Relaxed structures: Mo2S3Te

Biaxial strain was applied to Mo2S3Te in the (010) plane. Positive strain is tensile. Indices refer to the conventional cell of the ordered crystal (Imm2). On the hexagonal axes of the simpler crystal in which S and Te aren't told apart, (010) is of the type {0001}. The atoms and the rest of the lattice relaxed, so that the only stress is the imposed one.

Mo2S3Te (Imm2), +0.75% biaxial strain in the (010) plane, relaxed in PBE+D3(BJ) (VASP):
{"group": "Imm2", "cell": {"a": 3.257, "b": 25.333, "c": 5.607}, "sites": [["Mo", "2a", 0, 0, 0.6522], ["Mo", "2b", 0, 0.5, 0.6782], ["Mo", "4d", 0, 0.2503, 0.3345], ["S", "4d", 0, 0.0616, 0.3301], ["S", "4d", 0, 0.1895, 0.6663], ["S", "4d", 0, 0.3106, 0.67], ["Te", "4d", 0, 0.4256, 0.3338]]}

Mo2S3Te (Imm2), +1.5% biaxial strain in the (010) plane, relaxed in PBE+D3(BJ) (VASP):
{"group": "Imm2", "cell": {"a": 3.282, "b": 25.252, "c": 5.649}, "sites": [["Mo", "2a", 0, 0, 0.6513], ["Mo", "2b", 0, 0.5, 0.6792], ["Mo", "4d", 0, 0.2503, 0.3345], ["S", "4d", 0, 0.0615, 0.33], ["S", "4d", 0, 0.1895, 0.6664], ["S", "4d", 0, 0.3105, 0.6699], ["Te", "4d", 0, 0.4259, 0.334]]}

Mo2S3Te (Imm2), +2.25% biaxial strain in the (010) plane, relaxed in PBE+D3(BJ) (VASP):
{"group": "Imm2", "cell": {"a": 3.306, "b": 25.171, "c": 5.691}, "sites": [["Mo", "2a", 0, 0, 0.6504], ["Mo", "2b", 0, 0.5, 0.6801], ["Mo", "4d", 0, 0.2503, 0.3344], ["S", "4d", 0, 0.0615, 0.33], ["S", "4d", 0, 0.1896, 0.6664], ["S", "4d", 0, 0.3104, 0.6698], ["Te", "4d", 0, 0.4262, 0.3341]]}

Mo2S3Te (Imm2), +2.25% biaxial strain in the (010) plane, other dimensions held, relaxed in PBE+D3(BJ) (VASP):
{"group": "Imm2", "cell": {"a": 3.306, "b": 25.415, "c": 5.691}, "sites": [["Mo", "2a", 0, 0, 0.6798], ["Mo", "2b", 0, 0.5, 0.6506], ["Mo", "4d", 0, 0.2497, 0.3345], ["S", "4d", 0, 0.1901, 0.6697], ["S", "4d", 0, 0.3098, 0.6666], ["S", "4d", 0, 0.4391, 0.33], ["Te", "4d", 0, 0.0733, 0.3341]]}
